Computed properties of Mn2SnHg2Te5 (R3m)

Mn2SnHg2Te5 was built from Cd2SnHg2Te5 (R3m; itself made from CdTe by substitution) by replacing Cd by Mn.

Structure relaxed by PBEsol in the program VASP. Also run on that structure: the hybrid HSE06 (VASP). Relaxed separately: the machine-learned potential SevenNet-l3i5.

Computing times, on virtual CPUs of a shared Intel Xeon server
Method | k-points | One run
PBEsol (VASP) | 8×8×8 | not given
HSE06 (VASP) | 4×4×4 | not given
SevenNet-l3i5 | n/a | under 1 s on 1 CPU
PBEsol+DMFT (w2dynamics) | 10×10×10 | 14 min on 16 CPUs
One run is the wall time to compute the 10-atom cell from scratch, at fixed geometry with those k-points, plus any analysis of its bands, orbitals and charges, which differs between methods. DMFT's k-points and times are for primitive cells, which can have fewer atoms, and one run covers its bands and all the iterations of its loop.

A machine-learned potential finds that this structure, once disturbed, distorts and gains at least 9 meV per atom. In a related crystal, the density of states at E_F still moved on a denser k-mesh. The formation energy's elemental references include antiferromagnetic fcc Mn. The density of states is a broadened average over interpolated bands, and can be 20% or more from the value at the Fermi level itself. The spins were started parallel, and another order may lie lower.

The crystal is trigonal (R3m). Its primitive cell in POSCAR format:
Mn2SnHg2Te5
1.0
2.0676 3.5813 0
-2.0676 3.5813 0
0 -2.3875 17.5623
Mn Sn Te Hg
2 1 5 2
Direct
0.9979 0.9979 0.9937
0.6042 0.6042 0.8125
0.2022 0.2022 0.6065
0.3011 0.3011 0.9033
0.91 0.91 0.7299
0.5013 0.5013 0.5039
0.0974 0.0974 0.2922
0.692 0.692 0.0761
0.7966 0.7966 0.3898
0.3973 0.3973 0.192

At 0 K, SevenNet-l3i5 finds a vibration that is very soft or unstable.

Method | Formation energy (eV/atom) | Spin moment per atom (μB) | Volume per atom (Å³) | Density of states at E_F (states/eV per atom)
PBEsol | −0.065 | 0.85 | 26.01 | 0.50
HSE06 | n/a | 0.97 | n/a | n/a
SevenNet-l3i5 | −0.102 | n/a | 28.09 | n/a

It has no band gap in PBEsol, and the states at the Fermi level are mainly Mn d and Te p. Dynamical mean-field theory (PBEsol+DMFT in w2dynamics; U = 6 eV and J = 0.76 eV on Mn d; a static U of 2 eV on Te p) describes the paramagnet at 600 K. Such results depend on U and J, and some true Mott insulators stay metals. The paramagnet is a bad metal, in which d electrons of Mn scatter too strongly to form quasiparticles, so it has no mass enhancement. It has unscreened d moments of up to 4.1 μB.